Relaxed structures: Mo4SeTe7

The amount of Sb in Mo4SeTe7 was varied, by putting it in place of one Te atom (site 6 of 7) in cells of 36 and 12 atoms. In each cell the atoms and the lattice relaxed.

Mo4SeTe7 (P3m1), relaxed in LDA (CP2K):
{"group": "P3m1", "cell": {"a": 3.483, "c": 27.526}, "sites": [["Mo", "1b", "1/3", "2/3", 0.1299], ["Mo", "1b", "1/3", "2/3", 0.6226], ["Mo", "1c", "2/3", "1/3", 0.368], ["Mo", "1c", "2/3", "1/3", 0.8763], ["Se", "1b", "1/3", "2/3", 0.311], ["Te", "1b", "1/3", "2/3", 0.4342], ["Te", "1b", "1/3", "2/3", 0.8107], ["Te", "1b", "1/3", "2/3", 0.942], ["Te", "1c", "2/3", "1/3", 0.0644], ["Te", "1c", "2/3", "1/3", 0.1956], ["Te", "1c", "2/3", "1/3", 0.557], ["Te", "1c", "2/3", "1/3", 0.6883]]}

Sb substituting for Te (site 6 of 7) in Mo4SeTe7 (P3m1), 4.76% Sb, relaxed in rev-vdW-DF2 (VASP):
{"group": "P31m", "cell": {"a": 6.082, "c": 27.452}, "sites": [["Mo", "1a", 0, 0, 0.3693], ["Mo", "1a", 0, 0, 0.873], ["Mo", "2b", "1/3", "2/3", 0.3694], ["Mo", "2b", "1/3", "2/3", 0.8726], ["Mo", "3c", 0, 0.6652, 0.6258], ["Mo", "3c", 0, 0.6667, 0.129], ["Sb", "1a", 0, 0, 0.6925], ["Se", "3c", 0, 0.6666, 0.3116], ["Te", "1a", 0, 0, 0.0626], ["Te", "1a", 0, 0, 0.1954], ["Te", "1a", 0, 0, 0.5603], ["Te", "2b", "1/3", "2/3", 0.0626], ["Te", "2b", "1/3", "2/3", 0.1954], ["Te", "2b", "1/3", "2/3", 0.559], ["Te", "2b", "1/3", "2/3", 0.6914], ["Te", "3c", 0, 0.6662, 0.9393], ["Te", "3c", 0, 0.6669, 0.4365], ["Te", "3c", 0, 0.6685, 0.8065]]}

Sb substituting for Te (site 6 of 7) in Mo4SeTe7 (P3m1), 4.76% Sb, relaxed in r2SCAN+rVV10 (VASP):
{"group": "P31m", "cell": {"a": 6.102, "c": 27.722}, "sites": [["Mo", "1a", 0, 0, 0.3694], ["Mo", "1a", 0, 0, 0.8726], ["Mo", "2b", "1/3", "2/3", 0.3694], ["Mo", "2b", "1/3", "2/3", 0.8723], ["Mo", "3c", 0, 0.6644, 0.6263], ["Mo", "3c", 0, 0.6667, 0.1289], ["Sb", "1a", 0, 0, 0.6913], ["Se", "3c", 0, 0.6666, 0.3128], ["Te", "1a", 0, 0, 0.0639], ["Te", "1a", 0, 0, 0.194], ["Te", "1a", 0, 0, 0.5622], ["Te", "2b", "1/3", "2/3", 0.0639], ["Te", "2b", "1/3", "2/3", 0.194], ["Te", "2b", "1/3", "2/3", 0.5606], ["Te", "2b", "1/3", "2/3", 0.6906], ["Te", "3c", 0, 0.6662, 0.9376], ["Te", "3c", 0, 0.6669, 0.4351], ["Te", "3c", 0, 0.6684, 0.8076]]}

Sb substituting for Te (site 6 of 7) in Mo4SeTe7 (P3m1), 4.76% Sb, relaxed in LDA (CP2K):
{"group": "P31m", "cell": {"a": 6.044, "c": 27.094}, "sites": [["Mo", "1a", 0, 0, 0.3688], ["Mo", "1a", 0, 0, 0.873], ["Mo", "2b", "1/3", "2/3", 0.3688], ["Mo", "2b", "1/3", "2/3", 0.8725], ["Mo", "3c", 0, 0.6659, 0.6256], ["Mo", "3c", 0, 0.6668, 0.1297], ["Sb", "1a", 0, 0, 0.692], ["Se", "3c", 0, 0.6666, 0.3113], ["Te", "1a", 0, 0, 0.0631], ["Te", "1a", 0, 0, 0.1963], ["Te", "1a", 0, 0, 0.5597], ["Te", "2b", "1/3", "2/3", 0.0632], ["Te", "2b", "1/3", "2/3", 0.1962], ["Te", "2b", "1/3", "2/3", 0.5587], ["Te", "2b", "1/3", "2/3", 0.6913], ["Te", "3c", 0, 0.6661, 0.9394], ["Te", "3c", 0, 0.6669, 0.4362], ["Te", "3c", 0, 0.6687, 0.8063]]}
